Relaxed structures: LaYSbO2

In LaYSbO2, one O atom in 10 was replaced by C or N. All runs used one cell of 25 atoms, in which the atoms and the lattice relaxed.

LaYSbO2 (I4mm), relaxed in PBEsol:
{"group": "I4mm", "cell": {"a": 3.902, "c": 13.527}, "sites": [["La", "2a", 0, 0, 0.9996], ["O", "4b", 0, 0.5, 0.4055], ["Sb", "2a", 0, 0, 0.6677], ["Y", "2a", 0, 0, 0.3268]]}

LaYSbO2 (I4mm), relaxed in r2SCAN+D3(BJ)-ATM:
{"group": "I4mm", "cell": {"a": 3.928, "c": 13.637}, "sites": [["La", "2a", 0, 0, 0.9994], ["O", "4b", 0, 0.5, 0.4054], ["Sb", "2a", 0, 0, 0.6677], ["Y", "2a", 0, 0, 0.3271]]}

C substituting for O in LaYSbO2 (I4mm), 1 in 10, relaxed in r2SCAN:
25
Lattice="-7.8841 3.968 0 3.9415 7.9348 0 1.9713 -5.9514 -6.9679" pbc="T T T"
Sb -3.879 -0.041 -4.63
Sb 0 0 -4.638
Sb -0.011 3.919 -4.635
Sb -4.006 4.009 -4.63
Sb 3.953 4.016 -4.635
Y 1.977 1.946 -2.373
Y -5.911 2.004 -2.367
Y -1.973 1.964 -2.367
Y -1.971 5.951 -2.388
Y 1.965 5.989 -2.373
O -1.965 3.948 -1.377
O -1.977 7.955 -1.377
O -0.031 1.925 -1.322
O -3.942 1.984 -1.312
O -5.892 3.954 -1.261
C 1.971 3.967 -1.292
O -3.892 5.915 -1.311
O -0.05 5.987 -1.311
O 1.95 7.949 -1.261
O -3.912 9.977 -1.322
La -3.905 3.97 -0.053
La 0.022 3.955 -0.055
La -3.965 7.948 -0.055
La -0.037 7.932 -0.053
La 0 0 -0.024

C substituting for O in LaYSbO2 (I4mm), 1 in 10, relaxed in PBEsol:
25
Lattice="-7.7956 3.9383 0 3.8977 7.8765 0 1.9489 -5.9074 -6.8314" pbc="T T T"
La -1.949 5.907 -6.821
Sb -3.827 0.001 -4.544
Sb 0 0 -4.545
Sb -3.969 3.937 -4.544
Sb 0.033 3.883 -4.531
Sb 3.865 3.993 -4.531
Y -1.949 5.907 -2.366
Y -1.953 1.945 -2.334
Y 1.95 1.913 -2.348
Y -5.842 1.993 -2.334
Y 1.947 5.963 -2.348
O -1.941 3.922 -1.36
O -1.956 7.893 -1.36
O -0.027 1.911 -1.282
O -3.898 1.969 -1.274
C 1.949 3.938 -1.311
O -3.853 5.872 -1.288
O -0.045 5.942 -1.288
O -3.871 9.904 -1.282
O -5.829 3.921 -1.224
O 1.931 7.894 -1.224
La 0.019 3.928 -0.051
La -3.917 7.887 -0.051
La -3.858 3.942 -0.031
La -0.04 7.872 -0.031

C substituting for O in LaYSbO2 (I4mm), 1 in 10, relaxed in r2SCAN+D3(BJ)-ATM:
25
Lattice="-7.8551 3.9591 0 3.9272 7.9175 0 1.9639 -5.9383 -6.911" pbc="T T T"
Sb -3.863 -0.024 -4.592
Sb 0 0 -4.599
Sb 0.001 3.903 -4.592
Sb -3.992 3.983 -4.592
Sb 3.927 4.014 -4.592
Y 1.968 1.932 -2.367
Y -5.888 1.999 -2.356
Y -1.967 1.96 -2.356
Y -1.964 5.938 -2.381
Y 1.96 5.985 -2.367
O -1.957 3.941 -1.367
O -1.971 7.935 -1.367
O -0.029 1.921 -1.307
O -3.928 1.98 -1.297
C 1.964 3.959 -1.3
O -3.88 5.903 -1.303
O -0.048 5.974 -1.303
O -3.899 9.955 -1.307
O -5.872 3.943 -1.248
O 1.944 7.933 -1.248
La 0 0 -0.006
La 0.021 3.947 -0.048
La -3.891 3.962 -0.04
La -3.949 7.93 -0.048
La -0.037 7.915 -0.04

N substituting for O in LaYSbO2 (I4mm), 1 in 10, relaxed in r2SCAN:
25
Lattice="-7.8871 3.9393 0 3.9434 7.8782 0 1.9719 -5.9087 -6.9913" pbc="T T T"
Sb 3.913 3.914 -4.652
Sb 0.03 3.964 -4.652
Sb -3.904 -0.048 -4.647
Sb 0 0 -4.647
Sb -3.983 3.987 -4.647
Y -1.969 1.944 -2.387
Y -5.918 1.996 -2.387
Y -1.972 5.909 -2.396
Y 1.98 2.02 -2.347
Y 1.963 5.858 -2.347
O -1.969 3.92 -1.368
O -1.975 7.897 -1.368
O -0.028 1.931 -1.331
O -3.944 1.97 -1.339
O -5.898 3.945 -1.291
O -3.902 5.888 -1.318
O -0.042 5.93 -1.318
O 1.954 7.873 -1.291
O -3.916 9.886 -1.331
N 1.972 3.939 -1.249
La -3.915 3.94 -0.061
La 0.029 3.931 -0.053
La -3.973 7.886 -0.053
La -0.028 7.877 -0.061
La 0 0 -0.044

N substituting for O in LaYSbO2 (I4mm), 1 in 10, relaxed in PBEsol:
25
Lattice="-7.803 3.8991 0 3.9018 7.7986 0 1.9506 -5.8488 -6.8913" pbc="T T T"
Sb -3.868 -0.039 -4.582
Sb 0 0 -4.579
Sb -3.935 3.938 -4.582
Sb 0.038 3.915 -4.583
Sb 3.863 3.884 -4.583
Y -1.949 1.924 -2.367
Y -5.854 1.975 -2.367
Y -1.951 5.849 -2.378
Y 1.958 1.997 -2.327
Y 1.944 5.802 -2.327
O -3.901 1.95 -1.317
O -0.027 1.914 -1.308
O -5.836 3.904 -1.27
O -1.948 3.882 -1.35
O -3.862 5.83 -1.299
O -0.039 5.868 -1.299
O -1.953 7.816 -1.35
O 1.935 7.794 -1.27
O -3.874 9.784 -1.308
N 1.951 3.899 -1.232
La 0 0 -0.029
La -3.874 3.901 -0.048
La 0.024 3.892 -0.041
La -3.926 7.806 -0.041
La -0.028 7.797 -0.048

N substituting for O in LaYSbO2 (I4mm), 1 in 10, relaxed in r2SCAN+D3(BJ)-ATM:
25
Lattice="-7.8594 3.9262 0 3.9296 7.8522 0 1.9649 -5.8892 -6.9516" pbc="T T T"
Sb -3.89 -0.05 -4.62
Sb 0 0 -4.619
Sb 3.9 3.901 -4.624
Sb -3.97 3.976 -4.62
Sb 0.03 3.951 -4.624
Y -1.962 1.937 -2.383
Y -5.897 1.989 -2.383
Y -1.965 5.889 -2.391
Y 1.973 2.013 -2.341
Y 1.956 5.839 -2.341
O -1.961 3.907 -1.362
O -1.969 7.872 -1.362
O -0.028 1.925 -1.324
O -3.93 1.963 -1.333
O -5.877 3.932 -1.284
O -3.888 5.868 -1.31
O -0.041 5.91 -1.31
O 1.947 7.847 -1.284
O -3.902 9.854 -1.324
N 1.965 3.926 -1.24
La -3.901 3.927 -0.053
La -0.029 7.852 -0.053
La 0 0 -0.035
La 0.028 3.918 -0.044
La -3.958 7.86 -0.044
